Relaxed structures: Ba2HfPbO6

Biaxial strain was applied to Ba2HfPbO6 in the (001) plane. Positive strain is tensile. The atoms and the rest of the lattice relaxed, so that the only stress is the imposed one.

Ba2HfPbO6 (P4/mmm), -0.75% biaxial strain in the (001) plane, relaxed in PBEsol (VASP):
{"group": "P4/mmm", "cell": {"a": 4.179, "c": 8.438}, "sites": [["Ba", "2g", 0, 0, 0.2468], ["Hf", "1c", 0.5, 0.5, 0], ["O", "2e", 0, 0.5, 0.5], ["O", "2f", 0, 0.5, 0], ["O", "2h", 0.5, 0.5, 0.2424], ["Pb", "1d", 0.5, 0.5, 0.5]]}

Ba2HfPbO6 (P4/mmm), +0.75% biaxial strain in the (001) plane, relaxed in PBEsol (VASP):
{"group": "P4/mmm", "cell": {"a": 4.242, "c": 8.369}, "sites": [["Ba", "2g", 0, 0, 0.2472], ["Hf", "1c", 0.5, 0.5, 0], ["O", "2e", 0, 0.5, 0.5], ["O", "2f", 0, 0.5, 0], ["O", "2h", 0.5, 0.5, 0.2427], ["Pb", "1d", 0.5, 0.5, 0.5]]}

Ba2HfPbO6 (P4/mmm), +1.5% biaxial strain in the (001) plane, relaxed in PBEsol (VASP):
{"group": "P4/mmm", "cell": {"a": 4.274, "c": 8.337}, "sites": [["Ba", "2g", 0, 0, 0.2474], ["Hf", "1c", 0.5, 0.5, 0], ["O", "2e", 0, 0.5, 0.5], ["O", "2f", 0, 0.5, 0], ["O", "2h", 0.5, 0.5, 0.2428], ["Pb", "1d", 0.5, 0.5, 0.5]]}

Ba2HfPbO6 (P4/mmm), +1.5% biaxial strain in the (001) plane, other dimensions held, relaxed in PBEsol (VASP):
{"group": "P4/mmm", "cell": {"a": 4.274, "c": 8.402}, "sites": [["Ba", "2g", 0, 0, 0.247], ["Hf", "1c", 0.5, 0.5, 0], ["O", "2e", 0, 0.5, 0.5], ["O", "2f", 0, 0.5, 0], ["O", "2h", 0.5, 0.5, 0.2424], ["Pb", "1d", 0.5, 0.5, 0.5]]}
